Relaxed structures: HoSI

Sheets with different numbers of (001) layers were taken from layered HoSI, stacked as in the bulk. Each sheet stands free in vacuum, and its atoms and in-plane lattice relaxed.

HoSI (Pmmn), spin-polarized, relaxed in rVV10 (VASP) (doubtful: the cells may be in different spin or electronic states, so their differences needn't come from the stated change):
{"group": "Pmmn", "origin": 2, "cell": {"a": 4.237, "b": 5.402, "c": 8.829}, "sites": [["Ho", "2a", 0.25, 0.25, 0.8774], ["I", "2b", 0.25, 0.75, 0.3734], ["S", "2b", 0.25, 0.75, 0.924]]}

HoSI (Pmmn), spin-polarized, relaxed in optPBE-vdW (VASP) (doubtful: the cells may be in different spin or electronic states, so their differences needn't come from the stated change):
{"group": "Pmmn", "origin": 2, "cell": {"a": 4.249, "b": 5.396, "c": 9.147}, "sites": [["Ho", "2a", 0.25, 0.25, 0.8806], ["I", "2b", 0.25, 0.75, 0.3612], ["S", "2b", 0.25, 0.75, 0.9287]]}

HoSI (Pmmn), spin-polarized, relaxed in r2SCAN+D3(BJ) (our DFT code):
{"group": "Pmmn", "origin": 2, "cell": {"a": 4.177, "b": 5.311, "c": 9.155}, "sites": [["Ho", "2a", 0.25, 0.25, 0.8788], ["I", "2b", 0.25, 0.75, 0.3593], ["S", "2b", 0.25, 0.75, 0.9308]]}

HoSI (Pmmn), spin-polarized, relaxed in HSE06+D3(BJ) (our DFT code):
{"group": "Pmmn", "origin": 2, "cell": {"a": 4.13, "b": 5.299, "c": 8.74}, "sites": [["Ho", "2a", 0.25, 0.25, 0.8757], ["I", "2b", 0.25, 0.75, 0.3725], ["S", "2b", 0.25, 0.75, 0.9225]]}

A sheet of HoSI (Pmmn), 1 layer, spin-polarized, relaxed in rVV10 (VASP) (doubtful):
6
Lattice="4.2278 0 0 0 5.3394 0 0 0 19.5932" pbc="T T F"
I 0 2.67 6.442
Ho 2.114 2.67 8.657
S 2.114 0 9.162
S 0 2.67 10.431
Ho 0 0 10.936
I 2.114 0 13.151

A sheet of HoSI (Pmmn), 1 layer, spin-polarized, relaxed in BLYP+U+D3(BJ) (our DFT code):
6
Lattice="4.1483 0 0 0 5.2989 0 0 0 19.5932" pbc="T T F"
I 0 2.649 6.458
Ho 2.074 2.649 8.671
S 2.074 0 9.135
S 0 2.649 10.459
Ho 0 0 10.922
I 2.074 0 13.135

A sheet of HoSI (Pmmn), 1 layer, spin-polarized, relaxed in optPBE-vdW (VASP) (doubtful: the cells may be in different spin or electronic states, so their differences needn't come from the stated change):
6
Lattice="4.2455 0 0 0 5.3337 0 0 0 19.5932" pbc="T T F"
I 0 2.667 6.444
Ho 2.123 2.667 8.652
S 2.123 0 9.18
S 0 2.667 10.413
Ho 0 0 10.941
I 2.123 0 13.149

A sheet of HoSI (Pmmn), 1 layer, spin-polarized, relaxed in r2SCAN+D3(BJ) (our DFT code):
6
Lattice="4.1646 0 0 0 5.3115 0 0 0 19.5932" pbc="T T F"
I 0 2.656 6.488
Ho 2.082 2.656 8.682
S 2.082 0 9.163
S 0 2.656 10.43
Ho 0 0 10.911
I 2.082 0 13.105
